Relaxed structures: PdTeSe

Biaxial strain was applied to PdTeSe in the (0001) plane. Positive strain is tensile. The atoms and the rest of the lattice relaxed, so that the only stress is the imposed one.

PdTeSe (P3m1), -1.5% biaxial strain in the (0001) plane, relaxed in PBE+D3(BJ) (VASP):
{"group": "P3m1", "cell": {"a": 3.847, "c": 4.958}, "sites": [["Pd", "1a", 0, 0, 0.0103], ["Se", "1b", "1/3", "2/3", 0.2731], ["Te", "1c", "2/3", "1/3", 0.7166]]}

PdTeSe (P3m1), +1.5% biaxial strain in the (0001) plane, relaxed in PBE+D3(BJ) (VASP):
{"group": "P3m1", "cell": {"a": 3.964, "c": 4.784}, "sites": [["Pd", "1a", 0, 0, 0.0105], ["Se", "1b", "1/3", "2/3", 0.2675], ["Te", "1c", "2/3", "1/3", 0.722]]}

PdTeSe (P3m1), +3% biaxial strain in the (0001) plane, relaxed in PBE+D3(BJ) (VASP):
{"group": "P3m1", "cell": {"a": 4.023, "c": 4.695}, "sites": [["Pd", "1a", 0, 0, 0.0106], ["Se", "1b", "1/3", "2/3", 0.2651], ["Te", "1c", "2/3", "1/3", 0.7243]]}

PdTeSe (P3m1), +3% biaxial strain in the (0001) plane, other dimensions held, relaxed in PBE+D3(BJ) (VASP):
{"group": "P3m1", "cell": {"a": 4.023, "c": 4.872}, "sites": [["Pd", "1a", 0, 0, 0.0099], ["Se", "1b", "1/3", "2/3", 0.2609], ["Te", "1c", "2/3", "1/3", 0.7292]]}
